Relaxed structures: WSe2

Hydrostatic pressure was applied to WSe2. The atoms and the lattice relaxed at each pressure.

WSe2 (P-6m2), unstable to distortion according to a learned potential, relaxed in r2SCAN+rVV10 (VASP):
{"group": "P-6m2", "cell": {"a": 3.304, "c": 20.364}, "sites": [["Se", "2g", 0, 0, 0.2416], ["Se", "2g", 0, 0, 0.4054], ["Se", "2h", "1/3", "2/3", 0.0819], ["W", "1a", 0, 0, 0], ["W", "2h", "1/3", "2/3", 0.3235]]}

WSe2 (P-6m2), at 0.5 GPa, relaxed in r2SCAN+rVV10 (VASP):
{"group": "P-6m2", "cell": {"a": 3.299, "c": 20.166}, "sites": [["Se", "2g", 0, 0, 0.2411], ["Se", "2g", 0, 0, 0.4066], ["Se", "2h", "1/3", "2/3", 0.0828], ["W", "1a", 0, 0, 0], ["W", "2h", "1/3", "2/3", 0.3238]]}

WSe2 (P-6m2), at 0.5 GPa, relaxed in rev-vdW-DF2 (VASP):
{"group": "P-6m2", "cell": {"a": 3.296, "c": 20.078}, "sites": [["Se", "2g", 0, 0, 0.2394], ["Se", "2g", 0, 0, 0.4076], ["Se", "2h", "1/3", "2/3", 0.0841], ["W", "1a", 0, 0, 0], ["W", "2h", "1/3", "2/3", 0.3235]]}

WSe2 (P-6m2), at 1 GPa, relaxed in r2SCAN+rVV10 (VASP):
{"group": "P-6m2", "cell": {"a": 3.293, "c": 20.007}, "sites": [["Se", "2g", 0, 0, 0.2406], ["Se", "2g", 0, 0, 0.4074], ["Se", "2h", "1/3", "2/3", 0.0834], ["W", "1a", 0, 0, 0], ["W", "2h", "1/3", "2/3", 0.324]]}

WSe2 (P-6m2), at 1 GPa, relaxed in rev-vdW-DF2 (VASP):
{"group": "P-6m2", "cell": {"a": 3.29, "c": 19.927}, "sites": [["Se", "2g", 0, 0, 0.2388], ["Se", "2g", 0, 0, 0.4084], ["Se", "2h", "1/3", "2/3", 0.0848], ["W", "1a", 0, 0, 0], ["W", "2h", "1/3", "2/3", 0.3236]]}

WSe2 (P-6m2), at 1.5 GPa, relaxed in r2SCAN+rVV10 (VASP):
{"group": "P-6m2", "cell": {"a": 3.288, "c": 19.872}, "sites": [["Se", "2g", 0, 0, 0.2401], ["Se", "2g", 0, 0, 0.4082], ["Se", "2h", "1/3", "2/3", 0.084], ["W", "1a", 0, 0, 0], ["W", "2h", "1/3", "2/3", 0.3241]]}

WSe2 (P-6m2), at 1.5 GPa, relaxed in rev-vdW-DF2 (VASP):
{"group": "P-6m2", "cell": {"a": 3.284, "c": 19.799}, "sites": [["Se", "2g", 0, 0, 0.2383], ["Se", "2g", 0, 0, 0.4091], ["Se", "2h", "1/3", "2/3", 0.0854], ["W", "1a", 0, 0, 0], ["W", "2h", "1/3", "2/3", 0.3237]]}

WSe2 (P-6m2), at 2 GPa, relaxed in r2SCAN+rVV10 (VASP):
{"group": "P-6m2", "cell": {"a": 3.283, "c": 19.757}, "sites": [["Se", "2g", 0, 0, 0.2395], ["Se", "2g", 0, 0, 0.4087], ["Se", "2h", "1/3", "2/3", 0.0846], ["W", "1a", 0, 0, 0], ["W", "2h", "1/3", "2/3", 0.3241]]}

WSe2 (P-6m2), at 2 GPa, relaxed in rev-vdW-DF2 (VASP):
{"group": "P-6m2", "cell": {"a": 3.279, "c": 19.687}, "sites": [["Se", "2g", 0, 0, 0.2379], ["Se", "2g", 0, 0, 0.4097], ["Se", "2h", "1/3", "2/3", 0.0859], ["W", "1a", 0, 0, 0], ["W", "2h", "1/3", "2/3", 0.3238]]}
